Computed properties of Mn2Ir3Ni3 (P4mm)

This crystal was derived from Mn2Pt3Ni3 (P4mm; itself made from Ni3Fe by substitution) by replacing Pt by Ir.

We optimised the atoms and lattice with plane-wave PBEsol in our DFT code, keeping the symmetry. We then ran LDA (VASP) on the result. For comparison we relaxed it with the machine-learned potential PET-OMat-S and r2SCAN (our DFT code).

Computing times, on virtual CPUs of a shared Intel Xeon (Granite Rapids) server
Method | k-points | One run
PBEsol (our DFT code) | 10×10×5 | 2.1 min on 4 CPUs
LDA (VASP) | 10×10×5 | not given
r2SCAN (our DFT code) | 10×10×5 | 2 min on 4 CPUs
PET-OMat-S | n/a | under 1 s on 1 CPU
One run is the wall time to compute the 8-atom cell from scratch, at fixed geometry with those k-points, plus any analysis of its bands, orbitals and charges, which differs between methods.

The density of states is a broadened average over interpolated bands, and can be 20% or more from the value at the Fermi level itself. The formation energy's elemental references include antiferromagnetic fcc Mn. Bulk Mn2Ir3Ni3 was computed with parallel spins. At its relaxed geometry under PBEsol, the lower of two antiparallel starts ends about 35 meV per magnetic atom higher, and no other order was tried.

The crystal is tetragonal (P4mm). Its primitive cell in POSCAR format:
Mn2Ir3Ni3
1.0
3.718 0 0
0 0 -3.718
0 7.0573 0
Mn Ni Ir
2 3 3
Direct
0 0 0.0082
0 0 0.4906
0.5 0.5 0.489
0.5 0 0.2575
0 0.5 0.2575
0.5 0.5 0.0124
0.5 0 0.7424
0 0.5 0.7424

Property | PBEsol | PET-OMat-S | r2SCAN | LDA
Formation energy (eV/atom) | −0.104 | −0.121 | −0.195 | n/a
Spin moment per atom (μB) | 0.78 | n/a | 0.96 | 0.73
Volume per atom (Å³) | 12.19 | 12.69 | 12.61 | n/a
Bulk modulus (GPa) | n/a | 196 | n/a | n/a
Density of states at E_F (states/eV per atom) | 0.87 | n/a | 0.71 | 0.94

It has no band gap in PBEsol, and the states at the Fermi level are mainly Ni d, Ir d and Mn d.

At 0 K, PET-OMat-S finds no imaginary vibration in a supercell of 32 atoms.